Relaxed structures: ZrAuInSn

One point defect at a time was put into ZrAuInSn: In vacancy; Au vacancy. The perfect cell has 32 atoms. Its lattice was held, and the atoms relaxed.

A neutral In vacancy in ZrAuInSn (Pmmm), 32-atom cell, relaxed in r2SCAN:
{"group": "Fmmm", "cell": {"a": 9.168, "b": 16.659, "c": 17.472}, "sites": [["Au", "16m", 0, 0.1247, 0.377], ["Au", "16m", 0, 0.126, 0.1219], ["In", "4a", 0, 0, 0], ["In", "8c", 0, 0.25, 0.25], ["In", "8h", 0, 0.2433, 0.5], ["In", "8i", 0, 0, 0.2348], ["Sn", "16j", 0.25, 0.25, 0.1261], ["Sn", "16n", 0.2167, 0, 0.38], ["Zr", "16k", 0.25, 0.1232, 0.25], ["Zr", "16o", 0.2423, 0.1263, 0]]}

A neutral In vacancy in ZrAuInSn (Pmmm), 32-atom cell, relaxed in PBEsol:
{"group": "Fmmm", "cell": {"a": 9.075, "b": 16.499, "c": 17.362}, "sites": [["Au", "16m", 0, 0.1252, 0.3772], ["Au", "16m", 0, 0.1255, 0.1221], ["In", "4a", 0, 0, 0], ["In", "8c", 0, 0.25, 0.25], ["In", "8h", 0, 0.2448, 0.5], ["In", "8i", 0, 0, 0.2361], ["Sn", "16j", 0.25, 0.25, 0.1262], ["Sn", "16n", 0.2184, 0, 0.3801], ["Zr", "16k", 0.25, 0.1232, 0.25], ["Zr", "16o", 0.2439, 0.1264, 0]]}

A neutral Au vacancy in ZrAuInSn (Pmmm), 32-atom cell, relaxed in r2SCAN:
{"group": "Fmmm", "cell": {"a": 9.168, "b": 16.659, "c": 17.472}, "sites": [["Au", "4b", 0, 0, 0.5], ["Au", "8c", 0, 0.25, 0.25], ["Au", "8h", 0, 0.2482, 0], ["Au", "8i", 0, 0, 0.2518], ["In", "16m", 0, 0.1209, 0.1249], ["In", "16m", 0, 0.1272, 0.3782], ["Sn", "16k", 0.25, 0.1276, 0.25], ["Sn", "16o", 0.2409, 0.1209, 0], ["Zr", "16j", 0.25, 0.25, 0.1229], ["Zr", "16n", 0.2419, 0, 0.372]]}

A neutral Au vacancy in ZrAuInSn (Pmmm), 32-atom cell, relaxed in PBEsol:
{"group": "Fmmm", "cell": {"a": 9.075, "b": 16.499, "c": 17.362}, "sites": [["Au", "4a", 0, 0, 0], ["Au", "8c", 0, 0.25, 0.25], ["Au", "8h", 0, 0.2489, 0.5], ["Au", "8i", 0, 0, 0.2487], ["In", "16m", 0, 0.1209, 0.3755], ["In", "16m", 0, 0.127, 0.1222], ["Sn", "16k", 0.25, 0.1277, 0.25], ["Sn", "16o", 0.2417, 0.1207, 0.5], ["Zr", "16j", 0.25, 0.25, 0.1227], ["Zr", "16n", 0.2421, 0, 0.1284]]}
